Relaxed structures: In5GaAl2N8

Biaxial strain was applied to In5GaAl2N8 in the (001) plane. Positive strain is tensile. Indices refer to the conventional cell of the ordered crystal (Cm). The atoms and the rest of the lattice relaxed, so that the only stress is the imposed one.

In5GaAl2N8 (Cm), relaxed in r2SCAN (VASP):
{"group": "Cm", "cell": {"a": 22.658, "b": 3.372, "c": 5.904, "beta": 104.62}, "sites": [["Al", "2a", 0.0041, 0.5, 0.1643], ["Al", "2a", 0.2455, 0, 0.9122], ["Ga", "2a", 0.1268, 0.5, 0.9598], ["In", "2a", 0.0016, 0, 0.674], ["In", "2a", 0.1237, 0, 0.4552], ["In", "2a", 0.2494, 0.5, 0.4092], ["In", "2a", 0.3738, 0, 0.7205], ["In", "2a", 0.3768, 0.5, 0.1998], ["N", "2a", 0.0908, 0.5, 0.2327], ["N", "2a", 0.0997, 0, 0.7864], ["N", "2a", 0.2175, 0.5, 0.0264], ["N", "2a", 0.2213, 0, 0.5803], ["N", "2a", 0.3324, 0, 0.007], ["N", "2a", 0.3468, 0.5, 0.5085], ["N", "2a", 0.4716, 0, 0.8386], ["N", "2a", 0.4781, 0.5, 0.2851]]}

In5GaAl2N8 (Cm), relaxed in PBEsol (VASP):
{"group": "Cm", "cell": {"a": 22.63, "b": 3.367, "c": 5.887, "beta": 104.6}, "sites": [["Al", "2a", 0.2545, 0.5, 0.0875], ["Al", "2a", 0.4961, 0, 0.835], ["Ga", "2a", 0.3732, 0, 0.0402], ["In", "2a", 0.1231, 0, 0.7999], ["In", "2a", 0.1262, 0.5, 0.2798], ["In", "2a", 0.2506, 0, 0.5911], ["In", "2a", 0.3762, 0.5, 0.5448], ["In", "2a", 0.4983, 0.5, 0.326], ["N", "2a", 0.022, 0, 0.7142], ["N", "2a", 0.0285, 0.5, 0.1626], ["N", "2a", 0.1533, 0, 0.4916], ["N", "2a", 0.1673, 0.5, 0.9925], ["N", "2a", 0.2787, 0.5, 0.4209], ["N", "2a", 0.2827, 0, 0.9734], ["N", "2a", 0.4002, 0.5, 0.2133], ["N", "2a", 0.409, 0, 0.7672]]}

In5GaAl2N8 (Cm), -1.2% biaxial strain in the (001) plane, relaxed in r2SCAN (VASP):
{"group": "Cm", "cell": {"a": 22.386, "b": 3.332, "c": 5.95, "beta": 104.24}, "sites": [["Al", "2a", 0.0042, 0.5, 0.1646], ["Al", "2a", 0.2453, 0, 0.9114], ["Ga", "2a", 0.1265, 0.5, 0.9593], ["In", "2a", 0.0009, 0, 0.6728], ["In", "2a", 0.1236, 0, 0.4561], ["In", "2a", 0.2492, 0.5, 0.4061], ["In", "2a", 0.3732, 0, 0.7203], ["In", "2a", 0.377, 0.5, 0.1994], ["N", "2a", 0.0913, 0.5, 0.232], ["N", "2a", 0.0996, 0, 0.785], ["N", "2a", 0.2176, 0.5, 0.0276], ["N", "2a", 0.2218, 0, 0.5825], ["N", "2a", 0.3325, 0, 0.0062], ["N", "2a", 0.3473, 0.5, 0.5062], ["N", "2a", 0.4715, 0, 0.8425], ["N", "2a", 0.4786, 0.5, 0.2881]]}

In5GaAl2N8 (Cm), -1.2% biaxial strain in the (001) plane, relaxed in PBEsol (VASP):
{"group": "Cm", "cell": {"a": 22.359, "b": 3.327, "c": 5.935, "beta": 104.21}, "sites": [["Al", "2a", 0.2547, 0.5, 0.0884], ["Al", "2a", 0.4959, 0, 0.8347], ["Ga", "2a", 0.3735, 0, 0.0406], ["In", "2a", 0.1228, 0, 0.8004], ["In", "2a", 0.1268, 0.5, 0.28], ["In", "2a", 0.2508, 0, 0.5943], ["In", "2a", 0.3764, 0.5, 0.544], ["In", "2a", 0.499, 0.5, 0.3272], ["N", "2a", 0.0216, 0, 0.7111], ["N", "2a", 0.0286, 0.5, 0.1586], ["N", "2a", 0.1529, 0, 0.494], ["N", "2a", 0.1673, 0.5, 0.9934], ["N", "2a", 0.2783, 0.5, 0.4187], ["N", "2a", 0.2826, 0, 0.9721], ["N", "2a", 0.4003, 0.5, 0.2148], ["N", "2a", 0.4085, 0, 0.7678]]}

In5GaAl2N8 (Cm), -2.4% biaxial strain in the (001) plane, relaxed in r2SCAN (VASP):
{"group": "Cm", "cell": {"a": 22.114, "b": 3.291, "c": 5.999, "beta": 103.91}, "sites": [["Al", "2a", 0.0044, 0.5, 0.165], ["Al", "2a", 0.2451, 0, 0.9104], ["Ga", "2a", 0.1262, 0.5, 0.9591], ["In", "2a", 0.0001, 0, 0.6716], ["In", "2a", 0.1234, 0, 0.4572], ["In", "2a", 0.2489, 0.5, 0.4028], ["In", "2a", 0.3725, 0, 0.7201], ["In", "2a", 0.3772, 0.5, 0.1989], ["N", "2a", 0.092, 0.5, 0.2315], ["N", "2a", 0.0994, 0, 0.7836], ["N", "2a", 0.2176, 0.5, 0.0287], ["N", "2a", 0.2223, 0, 0.5846], ["N", "2a", 0.3326, 0, 0.0053], ["N", "2a", 0.3478, 0.5, 0.5039], ["N", "2a", 0.4714, 0, 0.8463], ["N", "2a", 0.4791, 0.5, 0.291]]}

In5GaAl2N8 (Cm), -2.4% biaxial strain in the (001) plane, relaxed in PBEsol (VASP):
{"group": "Cm", "cell": {"a": 22.087, "b": 3.287, "c": 5.984, "beta": 103.87}, "sites": [["Al", "2a", 0.0042, 0.5, 0.1656], ["Al", "2a", 0.245, 0, 0.9106], ["Ga", "2a", 0.1261, 0.5, 0.959], ["In", "2a", 0.0002, 0, 0.6715], ["In", "2a", 0.1235, 0, 0.457], ["In", "2a", 0.249, 0.5, 0.4025], ["In", "2a", 0.3726, 0, 0.7198], ["In", "2a", 0.3774, 0.5, 0.1992], ["N", "2a", 0.0921, 0.5, 0.2315], ["N", "2a", 0.0995, 0, 0.7837], ["N", "2a", 0.2174, 0.5, 0.0293], ["N", "2a", 0.2222, 0, 0.5835], ["N", "2a", 0.3328, 0, 0.0057], ["N", "2a", 0.3476, 0.5, 0.5038], ["N", "2a", 0.4713, 0, 0.8453], ["N", "2a", 0.4789, 0.5, 0.292]]}

In5GaAl2N8 (Cm), -3.6% biaxial strain in the (001) plane, relaxed in r2SCAN (VASP):
{"group": "Cm", "cell": {"a": 21.842, "b": 3.251, "c": 6.05, "beta": 103.68}, "sites": [["Al", "2a", 0.0046, 0.5, 0.1652], ["Al", "2a", 0.2448, 0, 0.9094], ["Ga", "2a", 0.1257, 0.5, 0.9587], ["In", "2a", 0.1232, 0, 0.4585], ["In", "2a", 0.2487, 0.5, 0.3995], ["In", "2a", 0.3717, 0, 0.7201], ["In", "2a", 0.3775, 0.5, 0.1987], ["In", "2a", 0.4992, 0.5, 0.6702], ["N", "2a", 0.0927, 0.5, 0.2311], ["N", "2a", 0.0993, 0, 0.7821], ["N", "2a", 0.2177, 0.5, 0.0298], ["N", "2a", 0.2229, 0, 0.5865], ["N", "2a", 0.3327, 0, 0.0045], ["N", "2a", 0.3484, 0.5, 0.5017], ["N", "2a", 0.4713, 0, 0.85], ["N", "2a", 0.4797, 0.5, 0.294]]}

In5GaAl2N8 (Cm), -3.6% biaxial strain in the (001) plane, relaxed in PBEsol (VASP):
{"group": "Cm", "cell": {"a": 21.815, "b": 3.246, "c": 6.036, "beta": 103.61}, "sites": [["Al", "2a", 0.2553, 0.5, 0.0905], ["Al", "2a", 0.4956, 0, 0.8342], ["Ga", "2a", 0.3743, 0, 0.0415], ["In", "2a", 0.0006, 0, 0.3299], ["In", "2a", 0.1224, 0, 0.801], ["In", "2a", 0.1282, 0.5, 0.2802], ["In", "2a", 0.2513, 0, 0.6007], ["In", "2a", 0.3767, 0.5, 0.5419], ["N", "2a", 0.0205, 0, 0.7048], ["N", "2a", 0.0287, 0.5, 0.1509], ["N", "2a", 0.1518, 0, 0.4983], ["N", "2a", 0.1671, 0.5, 0.9952], ["N", "2a", 0.2772, 0.5, 0.4145], ["N", "2a", 0.2825, 0, 0.9694], ["N", "2a", 0.4006, 0.5, 0.2179], ["N", "2a", 0.4072, 0, 0.7691]]}

In5GaAl2N8 (Cm), -3.6% biaxial strain in the (001) plane, other dimensions held, relaxed in r2SCAN (VASP):
{"group": "Cm", "cell": {"a": 21.842, "b": 3.251, "c": 5.89, "beta": 104.12}, "sites": [["Al", "2a", 0.2552, 0.5, 0.0902], ["Al", "2a", 0.4953, 0, 0.8331], ["Ga", "2a", 0.3741, 0, 0.0421], ["In", "2a", 0.0004, 0, 0.3279], ["In", "2a", 0.1218, 0, 0.801], ["In", "2a", 0.1281, 0.5, 0.2786], ["In", "2a", 0.251, 0, 0.6002], ["In", "2a", 0.3764, 0.5, 0.5426], ["N", "2a", 0.0202, 0, 0.7074], ["N", "2a", 0.029, 0.5, 0.1524], ["N", "2a", 0.152, 0, 0.4965], ["N", "2a", 0.1679, 0.5, 0.9919], ["N", "2a", 0.2773, 0.5, 0.4168], ["N", "2a", 0.2827, 0, 0.974], ["N", "2a", 0.4009, 0.5, 0.2167], ["N", "2a", 0.4078, 0, 0.7688]]}

In5GaAl2N8 (Cm), -3.6% biaxial strain in the (001) plane, other dimensions held, relaxed in PBEsol (VASP):
{"group": "Cm", "cell": {"a": 21.815, "b": 3.246, "c": 5.874, "beta": 104.1}, "sites": [["Al", "2a", 0.2553, 0.5, 0.09], ["Al", "2a", 0.4955, 0, 0.8325], ["Ga", "2a", 0.3741, 0, 0.042], ["In", "2a", 0.0003, 0, 0.3279], ["In", "2a", 0.1217, 0, 0.8007], ["In", "2a", 0.128, 0.5, 0.2788], ["In", "2a", 0.2509, 0, 0.6005], ["In", "2a", 0.3763, 0.5, 0.5427], ["N", "2a", 0.0204, 0, 0.7066], ["N", "2a", 0.0291, 0.5, 0.1535], ["N", "2a", 0.1521, 0, 0.4966], ["N", "2a", 0.1676, 0.5, 0.9915], ["N", "2a", 0.2774, 0.5, 0.418], ["N", "2a", 0.2829, 0, 0.9736], ["N", "2a", 0.4008, 0.5, 0.2165], ["N", "2a", 0.4077, 0, 0.7687]]}
